Ta2GaAl (Pmmm)

The starting structure is that of TiGa (P4/mmm), with Ti replaced by Ta and half of the Ga replaced by Al in one ordered arrangement.

Structure relaxed by PBEsol in the program GPAW. Also run on that structure: rSCAN (VASP). Relaxed separately: the machine-learned potential SevenNet-0.

Computing times, on virtual CPUs of a shared server
Method | k-points | One run
PBEsol (GPAW) | 14×10×7 | 1.7 min on 2 CPUs
rSCAN (VASP) | 14×10×7 | not given
SevenNet-0 | n/a | under 1 s on 1 CPU
One run is the wall time to compute the 4-atom cell from scratch, at fixed geometry with those k-points, plus any analysis of its bands, orbitals and charges, which differs between methods.

The density of states is a broadened average over interpolated bands, and can be 20% or more from the value at the Fermi level itself. PBEsol: This metal's phonons change too much with the k-mesh or smearing to give. The Fermi velocity is from interpolated bands, which at times puts it 10 to 20% too low. The k-mesh alone can make changes of about 3% in the density of states, so its trend here is hardly resolved.

Orthorhombic, Pmmm (No. 47), with a = 2.809 Å, b = 4.133 Å, c = 5.613 Å
Al 1c (0, 0, 1/2)
Ga 1a (0, 0, 0)
Ta 2t (1/2, 1/2, 0.251)

Property | PBEsol | SevenNet-0 | rSCAN
Formation energy (eV/atom) | −0.180 | −0.249 | n/a
Volume per atom (Å³) | 16.29 | 16.57 | n/a
Bulk modulus (GPa) | n/a | 157 | n/a
Density of states at E_F (states/eV per atom) | 0.39 | n/a | 0.35
Mean Fermi velocity (10⁵ m/s) | 5.7 | n/a | 6.2

It has no band gap in PBEsol, and the states at the Fermi level are mainly Ta d.

At 0 K, SevenNet-0 finds no imaginary vibration in a supercell of 64 atoms.